Relaxed structures: Si7Ge3Sn4

Biaxial strain was applied to Si7Ge3Sn4 in the (10-10) plane. Positive strain is tensile. Indices refer to the conventional cell of the ordered crystal (R3m). The atoms and the rest of the lattice relaxed, so that the only stress is the imposed one.

Si7Ge3Sn4 (R3m), +1% biaxial strain in the (10-10) plane, relaxed in PBEsol:
{"group": "Cm", "cell": {"a": 7.009, "b": 4.116, "c": 24.004, "beta": 95.81}, "sites": [["Ge", "2a", 0.0028, 0.5, 0.5097], ["Ge", "2a", 0.2923, 0.5, 0.3771], ["Ge", "2a", 0.4569, 0.5, 0.8691], ["Si", "2a", 0.0378, 0.5, 0.6113], ["Si", "2a", 0.1165, 0, 0.3458], ["Si", "2a", 0.1745, 0.5, 0.0209], ["Si", "2a", 0.2127, 0, 0.64], ["Si", "2a", 0.2465, 0, 0.7393], ["Si", "2a", 0.3271, 0.5, 0.4786], ["Si", "2a", 0.4215, 0.5, 0.7682], ["Sn", "2a", 0.0782, 0, 0.237], ["Sn", "2a", 0.1358, 0.5, 0.9121], ["Sn", "2a", 0.3529, 0, 0.0612], ["Sn", "2a", 0.3945, 0, 0.1796]]}

Si7Ge3Sn4 (R3m), +2% biaxial strain in the (10-10) plane, relaxed in PBEsol:
{"group": "Cm", "cell": {"a": 6.961, "b": 4.157, "c": 24.245, "beta": 95.91}, "sites": [["Ge", "2a", 0.0027, 0.5, 0.5099], ["Ge", "2a", 0.2923, 0.5, 0.3772], ["Ge", "2a", 0.4572, 0.5, 0.8689], ["Si", "2a", 0.0384, 0.5, 0.6112], ["Si", "2a", 0.1177, 0, 0.3457], ["Si", "2a", 0.1748, 0.5, 0.0206], ["Si", "2a", 0.2122, 0, 0.6403], ["Si", "2a", 0.2465, 0, 0.7391], ["Si", "2a", 0.328, 0.5, 0.4784], ["Si", "2a", 0.4204, 0.5, 0.7684], ["Sn", "2a", 0.0778, 0, 0.2372], ["Sn", "2a", 0.1342, 0.5, 0.9122], ["Sn", "2a", 0.3516, 0, 0.0612], ["Sn", "2a", 0.3962, 0, 0.1796]]}

Si7Ge3Sn4 (R3m), +3% biaxial strain in the (10-10) plane, relaxed in PBEsol:
{"group": "Cm", "cell": {"a": 6.916, "b": 4.197, "c": 24.486, "beta": 95.98}, "sites": [["Ge", "2a", 0.0025, 0.5, 0.5102], ["Ge", "2a", 0.2922, 0.5, 0.3776], ["Ge", "2a", 0.4577, 0.5, 0.8686], ["Si", "2a", 0.039, 0.5, 0.6111], ["Si", "2a", 0.1188, 0, 0.3459], ["Si", "2a", 0.175, 0.5, 0.0202], ["Si", "2a", 0.2118, 0, 0.6405], ["Si", "2a", 0.2465, 0, 0.7389], ["Si", "2a", 0.3289, 0.5, 0.4785], ["Si", "2a", 0.4195, 0.5, 0.7684], ["Sn", "2a", 0.0773, 0, 0.2377], ["Sn", "2a", 0.1328, 0.5, 0.912], ["Sn", "2a", 0.35, 0, 0.0608], ["Sn", "2a", 0.3979, 0, 0.1794]]}

Si7Ge3Sn4 (R3m), +3% biaxial strain in the (10-10) plane, other dimensions held, relaxed in PBEsol:
{"group": "Cm", "cell": {"a": 7.058, "b": 4.197, "c": 24.467, "beta": 95.52}, "sites": [["Ge", "2a", 0.0434, 0, 0.1307], ["Ge", "2a", 0.2066, 0, 0.6229], ["Ge", "2a", 0.4967, 0, 0.4901], ["Si", "2a", 0.0797, 0, 0.2312], ["Si", "2a", 0.1716, 0, 0.5218], ["Si", "2a", 0.254, 0.5, 0.2607], ["Si", "2a", 0.2875, 0.5, 0.3594], ["Si", "2a", 0.326, 0, 0.9793], ["Si", "2a", 0.3815, 0.5, 0.6546], ["Si", "2a", 0.4617, 0, 0.3889], ["Sn", "2a", 0.1033, 0.5, 0.8202], ["Sn", "2a", 0.1494, 0.5, 0.9392], ["Sn", "2a", 0.3666, 0, 0.088], ["Sn", "2a", 0.422, 0.5, 0.7632]]}
